Computed properties of Hf2TaS5Se (Cm)

The starting structure is that of HfS2 (P-3m1), with 1/6 of the S replaced by Se and 1/3 of the Hf replaced by Ta in one ordered arrangement.

Method
We optimised the atoms and lattice with plane-wave PBE+D3(BJ) in VASP, keeping the symmetry.

Computing times, on virtual CPUs of a shared server
Method | k-points | Work | Runs | Total CPU time
PBE+D3(BJ) (VASP) | 8×8×1 or 9×9×4 | 3 cells of 9 to 18 atoms, relaxed | 17 | 2.1 h
r2SCAN (VASP) | 8×8×1 or 9×9×4 | 3 cells of 9 to 18 atoms, fixed geometry | 9 | 2.1 h
This crystal was computed as one of a series. A total includes any relaxation, mostly from another method's geometry, and further runs for band edges, spin states, other properties or references, whose cells and meshes can differ.

The formation energy's elemental references include the S8 molecule. The density of states is a broadened average over interpolated bands, and can be 20% or more from the value at the Fermi level itself. The k-mesh alone can make changes of about 3% in the density of states, so its trend here is hardly resolved.

Structure
The crystal is monoclinic (Cm). Its primitive cell in JSON:
{"lattice_angstrom": [[0.0, -3.5094, 0.0], [-6.6076, 1.7547, -0.024], [2.3521, 0.0, -8.0811]], "species": ["S", "S", "S", "S", "S", "Se", "Hf", "Hf", "Ta"], "fractional": [[0.3635, 0.7271, 0.9781], [0.6364, 0.2729, 0.0188], [0.3078, 0.6157, 0.3571], [0.6951, 0.3901, 0.6416], [0.9781, 0.9561, 0.6971], [0.0148, 0.0296, 0.3105], [0.6689, 0.3379, 0.3304], [0.3353, 0.6706, 0.6691], [0.0001, 0.0001, 0.9971]]}

Properties
Formation energy (eV/atom): PBE+D3(BJ) gives −1.424
Volume per atom (Å³): PBE+D3(BJ) gives 20.84
Density of states at E_F (states/eV per atom): PBE+D3(BJ) gives 0.29

It has no band gap in PBE+D3(BJ), and the states at the Fermi level are mainly Ta d and Hf d.